Relaxed structures: InAl4N5

One point defect at a time was put into InAl4N5: N vacancy (next to 3 Al and 1 In); In-on-Al antisite (site 1 of 2); In vacancy. The perfect cell has 50 atoms. Its lattice was held, and the atoms relaxed.

InAl4N5 (Imm2), relaxed in HSE06:
{"group": "Imm2", "cell": {"a": 3.162, "b": 15.932, "c": 4.475}, "sites": [["Al", "4d", 0, 0.2036, 0.9969], ["Al", "4d", 0, 0.3947, 0.0004], ["In", "2a", 0, 0, 0.9969], ["N", "2b", 0, 0.5, 0.8102], ["N", "4d", 0, 0.1117, 0.7337], ["N", "4d", 0, 0.2999, 0.7405]]}

A neutral N vacancy (next to 3 Al and 1 In) in InAl4N5 (Imm2), 50-atom cell, spin-polarized, relaxed in HSE06:
49
Lattice="6.3245 0 4.4754 3.1622 0 -8.9508 -4.7434 7.966 2.2377" pbc="T T T"
In 4.771 0.016 -6.744
Al 1.568 3.251 -6.723
N -0.058 6.179 -5.652
N 3.157 3.187 -5.64
N 3.177 0 -5.342
Al 3.166 1.667 -4.473
Al 6.346 1.656 -4.505
Al -0.02 4.715 -4.487
Al 3.089 4.702 -4.497
N 1.593 1.778 -3.42
N 4.754 1.771 -3.444
N 7.9 1.798 -3.431
N 1.555 4.774 -3.386
N 4.704 4.792 -3.435
N 1.647 7.949 -3.155
In 7.929 0.011 -2.285
Al 4.734 3.241 -2.263
In 1.556 0.003 -2.213
In 4.735 0.001 -2.247
Al 1.576 3.24 -2.236
Al -1.55 6.291 -2.246
Al 1.586 6.302 -2.249
Al 4.705 6.296 -2.235
N 3.159 3.187 -1.153
N 6.313 3.19 -1.164
N 0.015 6.201 -1.194
N 3.141 6.174 -1.183
N 0.002 3.207 -1.147
N 6.342 0.027 -0.886
Al -0.004 1.694 0.012
Al 3.176 1.676 0.027
Al 6.321 1.68 0.018
Al -0.006 4.745 -0.008
Al 3.155 4.725 0.004
N 1.586 1.81 1.048
N 4.747 1.777 1.058
N -1.6 4.771 1.06
N 1.553 4.834 1.135
N 4.735 4.773 1.086
N -1.565 7.929 1.436
Al 4.742 3.229 2.232
Al 1.58 3.258 2.236
Al -1.674 6.231 2.247
Al 1.685 6.382 2.254
N 3.156 3.187 3.313
N 3.22 6.191 3.296
N 6.326 0.015 3.692
In 0.102 7.806 4.335
Al 3.149 4.714 4.446

A neutral N vacancy (next to 3 Al and 1 In) in InAl4N5 (Imm2), 50-atom cell, spin-polarized, relaxed in PBEsol:
49
Lattice="6.3342 0 4.4834 3.1671 0 -8.9667 -4.7506 7.9806 2.2417" pbc="T T T"
In 4.773 0.017 -6.756
Al 1.571 3.258 -6.73
N -0.035 6.188 -5.664
N 3.164 3.196 -5.65
N 3.175 0.001 -5.349
Al 3.169 1.673 -4.482
Al 6.354 1.662 -4.511
Al -0.015 4.722 -4.491
Al 3.115 4.713 -4.5
N 4.76 1.78 -3.453
N 1.593 1.787 -3.43
N 7.911 1.803 -3.435
N 1.566 4.787 -3.398
N 4.722 4.801 -3.432
N 1.644 7.968 -3.154
In 4.742 0.003 -2.262
In 7.932 0.008 -2.287
Al 4.742 3.246 -2.262
Al -1.561 6.303 -2.251
Al 1.59 6.315 -2.253
In 1.552 0.005 -2.227
Al 1.582 3.248 -2.241
Al 4.723 6.308 -2.235
N 0.003 3.212 -1.151
N 3.164 3.193 -1.156
N 6.323 3.194 -1.163
N 0.011 6.207 -1.201
N 3.151 6.181 -1.187
N 6.34 0.019 -0.875
Al -0.004 1.697 0.014
Al 3.18 1.68 0.024
Al 6.326 1.68 0.021
Al -0.004 4.749 -0.009
Al 3.162 4.73 0.005
N 1.588 1.813 1.048
N 4.75 1.783 1.061
N -1.597 4.779 1.065
N 1.559 4.831 1.127
N 4.745 4.782 1.087
N -1.57 7.952 1.426
Al 4.749 3.237 2.238
Al 1.584 3.262 2.241
Al -1.658 6.257 2.24
Al 1.663 6.373 2.255
N 3.162 3.195 3.322
N 3.208 6.197 3.3
N 6.334 0.014 3.7
In 0.092 7.825 4.351
Al 3.156 4.722 4.46

A neutral N vacancy (next to 3 Al and 1 In) in InAl4N5 (Imm2), 50-atom cell, spin-polarized, relaxed in r2SCAN:
49
Lattice="6.3252 0 4.4821 3.1626 0 -8.9641 -4.7439 7.9758 2.241" pbc="T T T"
In 4.771 0.018 -6.755
Al 1.569 3.258 -6.731
N -0.057 6.182 -5.661
N 3.159 3.192 -5.647
N 3.176 0 -5.343
Al 3.166 1.67 -4.48
Al 6.348 1.66 -4.513
Al -0.02 4.72 -4.492
Al 3.091 4.706 -4.5
N 4.755 1.779 -3.452
N 1.592 1.787 -3.428
N 7.901 1.808 -3.438
N 1.554 4.779 -3.389
N 4.708 4.798 -3.437
N 1.649 7.96 -3.153
In 4.734 0.002 -2.254
In 7.93 0.012 -2.293
Al 4.735 3.245 -2.265
Al -1.55 6.297 -2.25
Al 1.586 6.309 -2.252
In 1.552 0.003 -2.22
Al 1.577 3.244 -2.238
Al 4.707 6.303 -2.237
N 3.16 3.191 -1.154
N 6.314 3.195 -1.165
N 0.015 6.203 -1.199
N 3.142 6.175 -1.187
N 0.002 3.211 -1.149
N 6.342 0.028 -0.881
Al -0.005 1.697 0.011
Al 3.177 1.679 0.027
Al 6.321 1.684 0.018
Al -0.006 4.75 -0.008
Al 3.156 4.73 0.004
N 1.585 1.819 1.047
N 4.747 1.781 1.058
N -1.599 4.778 1.063
N 1.554 4.839 1.136
N 4.735 4.777 1.088
N -1.567 7.94 1.442
Al 4.743 3.231 2.235
Al 1.58 3.263 2.24
Al -1.675 6.241 2.251
Al 1.688 6.389 2.254
N 3.157 3.192 3.319
N 3.221 6.192 3.298
N 6.322 0.014 3.703
In 0.101 7.802 4.332
Al 3.151 4.719 4.454

A neutral In-on-Al antisite (site 1 of 2) in InAl4N5 (Imm2), 50-atom cell, relaxed in HSE06:
50
Lattice="6.3245 0 4.4754 3.1622 0 -8.9508 -4.7434 7.966 2.2377" pbc="T T T"
In 4.758 0.035 -6.694
Al 1.571 3.25 -6.731
N 3.148 3.164 -5.656
N 0.164 6.197 -5.55
Al 3.167 1.677 -4.476
Al 6.334 1.668 -4.472
Al 0.027 4.706 -4.458
Al 3.15 4.687 -4.515
N 4.748 4.609 -3.507
N 4.749 1.734 -3.429
N 1.591 1.805 -3.446
N 7.906 1.791 -3.43
N 1.603 4.773 -3.378
N -1.587 7.965 -3.085
N 1.606 7.962 -3.074
In 1.616 0.018 -2.299
Al 4.744 3.192 -2.259
In 7.881 0.04 -2.218
Al 1.591 3.25 -2.245
Al -1.594 6.284 -2.244
Al 1.536 6.289 -2.226
In 4.74 6.291 -2.245
N 0.003 3.227 -1.169
N 3.166 3.188 -1.161
N 6.32 3.191 -1.162
N -0.037 6.187 -1.192
N 2.995 6.197 -1.068
N 6.31 0.005 -0.812
Al -0.001 1.735 -0.007
Al 3.153 1.679 -0.006
Al 6.321 1.69 0.008
Al -0.006 4.735 -0.011
Al 3.134 4.703 0.02
In 0.004 7.944 -0.001
N 1.578 1.785 1.043
N 4.732 1.803 1.022
N -1.585 4.784 1.077
N 1.561 4.764 1.1
N 4.743 4.78 1.067
N -1.587 7.96 1.393
In 4.715 0.019 2.175
Al 1.575 3.236 2.23
Al 4.749 3.247 2.213
Al -1.536 6.287 2.248
Al 1.591 6.279 2.25
N 3.175 3.16 3.292
N 0.031 6.175 3.293
N 3.166 6.174 3.286
N 6.327 0.173 3.494
Al 3.182 4.685 4.431

A neutral In-on-Al antisite (site 1 of 2) in InAl4N5 (Imm2), 50-atom cell, relaxed in PBEsol:
50
Lattice="6.3342 0 4.4834 3.1671 0 -8.9667 -4.7506 7.9806 2.2417" pbc="T T T"
In 4.765 0.033 -6.709
Al 1.578 3.257 -6.74
N 3.156 3.172 -5.663
N 0.165 6.206 -5.561
Al 3.173 1.68 -4.484
Al 6.343 1.67 -4.482
Al 0.024 4.714 -4.463
Al 3.155 4.698 -4.519
N 1.593 1.811 -3.454
N 4.757 4.613 -3.512
N 4.757 1.74 -3.436
N 7.918 1.797 -3.438
N 1.605 4.779 -3.385
N -1.59 7.979 -3.09
N 1.607 7.975 -3.078
In 1.619 0.018 -2.306
Al 4.751 3.198 -2.256
In 4.746 6.304 -2.25
In 7.894 0.04 -2.226
Al 1.59 3.256 -2.246
Al -1.595 6.296 -2.249
Al 1.539 6.298 -2.233
N 0 3.234 -1.169
N 3.168 3.193 -1.163
N 6.333 3.2 -1.166
N -0.036 6.198 -1.195
N 2.998 6.207 -1.069
N 6.321 0.006 -0.813
Al -0.002 1.739 -0.005
Al 3.159 1.681 -0.006
Al 6.331 1.694 0.007
Al -0.006 4.745 -0.008
Al 3.141 4.708 0.022
In 0.006 7.959 -0.003
N 1.58 1.788 1.043
N 4.739 1.805 1.024
N -1.59 4.792 1.079
N 1.563 4.772 1.102
N 4.749 4.789 1.07
N -1.589 7.975 1.395
In 4.721 0.017 2.177
Al 1.578 3.242 2.237
Al 4.756 3.252 2.219
Al -1.537 6.3 2.249
Al 1.594 6.291 2.251
N 3.18 3.167 3.301
N 0.031 6.185 3.296
N 3.171 6.187 3.287
N 6.337 0.175 3.499
Al 3.187 4.698 4.439

A neutral In-on-Al antisite (site 1 of 2) in InAl4N5 (Imm2), 50-atom cell, relaxed in r2SCAN:
50
Lattice="6.3252 0 4.4821 3.1626 0 -8.9641 -4.7439 7.9758 2.241" pbc="T T T"
In 4.757 0.034 -6.707
Al 1.574 3.253 -6.74
N 3.151 3.169 -5.662
N 0.169 6.198 -5.557
Al 3.167 1.68 -4.483
Al 6.334 1.67 -4.48
Al 0.025 4.711 -4.464
Al 3.152 4.693 -4.521
N 1.591 1.812 -3.453
N 4.749 4.607 -3.512
N 4.749 1.743 -3.437
N 7.907 1.799 -3.439
N 1.603 4.778 -3.385
N -1.588 7.974 -3.083
N 1.605 7.97 -3.072
In 1.617 0.017 -2.304
Al 4.745 3.195 -2.258
In 4.741 6.301 -2.251
In 7.882 0.041 -2.225
Al 1.588 3.255 -2.25
Al -1.593 6.291 -2.247
Al 1.535 6.295 -2.23
N 0.001 3.233 -1.169
N 3.163 3.192 -1.165
N 6.324 3.195 -1.164
N -0.037 6.191 -1.195
N 2.99 6.199 -1.07
N 6.312 0.005 -0.806
Al -0.001 1.742 -0.008
Al 3.155 1.684 -0.007
Al 6.321 1.693 0.009
Al -0.006 4.742 -0.011
Al 3.135 4.708 0.019
In 0.006 7.955 -0.002
N 1.579 1.792 1.041
N 4.732 1.809 1.023
N -1.585 4.787 1.08
N 1.561 4.771 1.102
N 4.742 4.786 1.07
N -1.586 7.971 1.403
In 4.715 0.017 2.176
Al 1.575 3.241 2.232
Al 4.749 3.251 2.217
Al -1.536 6.293 2.249
Al 1.591 6.286 2.253
N 3.175 3.165 3.299
N 0.029 6.176 3.295
N 3.167 6.176 3.286
N 6.328 0.182 3.502
Al 3.182 4.692 4.438

A neutral In vacancy in InAl4N5 (Imm2), 50-atom cell, spin-polarized, relaxed in HSE06:
49
Lattice="6.3245 0 4.4754 3.1622 0 -8.9508 -4.7434 7.966 2.2377" pbc="T T T"
In 4.894 0 -6.726
Al 1.588 3.268 -6.708
N -0.01 6.193 -5.664
N 3.168 3.199 -5.62
N 3.235 0 -5.35
N 6.39 0 -5.245
Al 3.183 1.667 -4.471
Al 6.371 1.691 -4.456
Al -0.001 4.731 -4.481
Al 3.164 4.719 -4.449
N 1.583 1.767 -3.439
N 4.76 1.78 -3.43
N 7.911 1.807 -3.384
N 1.583 4.775 -3.389
N 4.745 4.783 -3.391
In 1.402 0 -2.252
In 4.716 0 -2.255
In 7.951 0 -2.258
Al 1.574 3.233 -2.255
Al 4.75 3.243 -2.25
Al -1.56 6.299 -2.234
Al 1.627 6.275 -2.219
Al 4.702 6.293 -2.225
N 0.002 3.183 -1.153
N 3.159 3.182 -1.169
N 6.325 3.203 -1.156
N 0.017 6.186 -1.192
N 3.167 6.159 -1.147
N 3.089 0 -0.896
N 6.329 0 -0.874
Al -0.041 1.673 0.013
Al 3.105 1.657 -0.032
Al 6.356 1.668 -0.029
Al 0.006 4.723 -0.013
Al 3.169 4.698 0.005
N 4.731 1.915 0.927
N 1.571 1.773 1.049
N -1.584 4.784 1.068
N 1.582 4.763 1.082
N 4.749 4.767 1.093
Al 1.581 3.235 2.232
Al -1.638 6.309 2.206
Al 1.613 6.298 2.209
Al 4.745 3.247 2.264
N -0.012 6.051 3.165
N 3.165 3.191 3.324
N 3.164 6.199 3.274
N 6.23 0 3.686
Al 3.156 4.733 4.458

A neutral In vacancy in InAl4N5 (Imm2), 50-atom cell, spin-polarized, relaxed in PBEsol:
49
Lattice="6.3342 0 4.4834 3.1671 0 -8.9667 -4.7506 7.9806 2.2417" pbc="T T T"
In 4.9 0 -6.742
Al 1.59 3.274 -6.719
N -0.009 6.202 -5.675
N 3.171 3.204 -5.632
N 3.235 0 -5.361
N 6.387 0 -5.257
Al 3.183 1.672 -4.481
Al 6.375 1.694 -4.471
Al -0.001 4.735 -4.486
Al 3.167 4.744 -4.466
N 1.584 1.773 -3.449
N 4.764 1.785 -3.439
N 7.922 1.81 -3.399
N 1.584 4.781 -3.395
N 4.752 4.789 -3.398
In 1.421 0 -2.269
In 4.724 0 -2.262
In 7.958 0 -2.268
Al 1.576 3.238 -2.258
Al 4.755 3.249 -2.251
Al -1.567 6.309 -2.239
Al 1.624 6.286 -2.229
Al 4.718 6.291 -2.227
N 0.002 3.192 -1.156
N 3.163 3.189 -1.171
N 6.334 3.209 -1.159
N 0.014 6.196 -1.197
N 3.172 6.17 -1.157
N 3.094 0 -0.897
N 6.338 0 -0.878
Al -0.033 1.689 0.014
Al 3.131 1.66 -0.018
Al 6.346 1.669 -0.017
Al 0.005 4.732 -0.01
Al 3.173 4.707 0.006
N 4.739 1.904 0.942
N 1.575 1.779 1.05
N -1.588 4.791 1.07
N 1.583 4.771 1.082
N 4.755 4.776 1.093
Al 1.582 3.246 2.239
Al -1.62 6.32 2.224
Al 1.595 6.312 2.224
Al 4.75 3.237 2.259
N -0.012 6.077 3.183
N 3.167 3.2 3.33
N 3.167 6.208 3.276
N 6.28 0 3.705
Al 3.16 4.743 4.467

A neutral In vacancy in InAl4N5 (Imm2), 50-atom cell, spin-polarized, relaxed in r2SCAN:
49
Lattice="6.3252 0 4.4821 3.1626 0 -8.9641 -4.7439 7.9758 2.241" pbc="T T T"
In 4.898 0 -6.739
Al 1.587 3.271 -6.718
N -0.011 6.194 -5.675
N 3.167 3.205 -5.63
N 3.233 0 -5.352
N 6.388 0 -5.251
Al 3.182 1.671 -4.48
Al 6.369 1.692 -4.468
Al -0.001 4.734 -4.487
Al 3.163 4.732 -4.459
N 1.583 1.776 -3.448
N 4.76 1.788 -3.439
N 7.911 1.815 -3.396
N 1.583 4.78 -3.394
N 4.745 4.787 -3.396
In 1.408 0 -2.265
In 4.716 0 -2.262
In 7.951 0 -2.266
Al 1.575 3.237 -2.258
Al 4.749 3.246 -2.253
Al -1.562 6.305 -2.239
Al 1.625 6.284 -2.227
Al 4.706 6.292 -2.227
N 0.001 3.188 -1.155
N 3.159 3.186 -1.169
N 6.325 3.206 -1.157
N 0.016 6.188 -1.198
N 3.167 6.161 -1.155
N 3.089 0 -0.89
N 6.329 0 -0.869
Al -0.038 1.684 0.014
Al 3.113 1.659 -0.025
Al 6.349 1.669 -0.024
Al 0.005 4.73 -0.012
Al 3.168 4.704 0.005
N 4.732 1.911 0.935
N 1.571 1.782 1.048
N -1.585 4.79 1.072
N 1.581 4.77 1.084
N 4.748 4.771 1.093
Al 1.58 3.242 2.236
Al -1.63 6.316 2.216
Al 1.605 6.307 2.217
Al 4.744 3.244 2.264
N -0.012 6.065 3.176
N 3.164 3.196 3.329
N 3.164 6.199 3.275
N 6.253 0 3.706
Al 3.156 4.739 4.465
